Cubic PbSnHfRuO6 from first principles

This crystal was built from SrSnHfTiO6 (F-43m) by replacing Sr by Pb, then replacing Ti by Ru.

The geometry is from PBEsol (VASP, 520 eV cutoff) under symmetry constraints. Values from the machine-learned potential SevenNet-0 follow a separate relaxation.

Computing times, on virtual CPUs of a shared server
Method | k-points | One run
PBEsol (VASP) | 7×7×7 | 2.8 min on 2 CPUs
SevenNet-0 | n/a | under 1 s on 1 CPU
One run is the wall time to compute the 10-atom cell from scratch, at fixed geometry with those k-points, plus any analysis of its bands, orbitals and charges, which differs between methods.

A machine-learned potential finds that this structure, once disturbed, distorts and gains at least 31 meV per atom. The density of states is a broadened average over interpolated bands, and can be 20% or more from the value at the Fermi level itself. PBEsol often misses the gap of magnetic compounds like this one. The spins were started parallel, and another order may lie lower.

The crystal is cubic, F-43m (No. 216), with a = 8.007 Å. Its sites are O 24f (0, 0, 0.256); Ru 4b (0, 0, 1/2); Pb 4c (1/4, 1/4, 1/4); Sn 4d (1/4, 1/4, 3/4); Hf 4a (0, 0, 0).

Method | Formation energy (eV/atom) | Spin moment per atom (μB) | Volume per atom (Å³) | Density of states at E_F (states/eV per atom)
PBEsol | −1.804 | 0.20 | 12.83 | 0.32
SevenNet-0 | −1.696 | n/a | 13.33 | n/a

It has no band gap in PBEsol, and the states at the Fermi level are mainly Ru d and O p. In Quantum ESPRESSO, PBEsol converged to another spin state.

At 0 K, SevenNet-0 finds it unstable, with imaginary vibration at the zone centre (down to 195i cm⁻¹).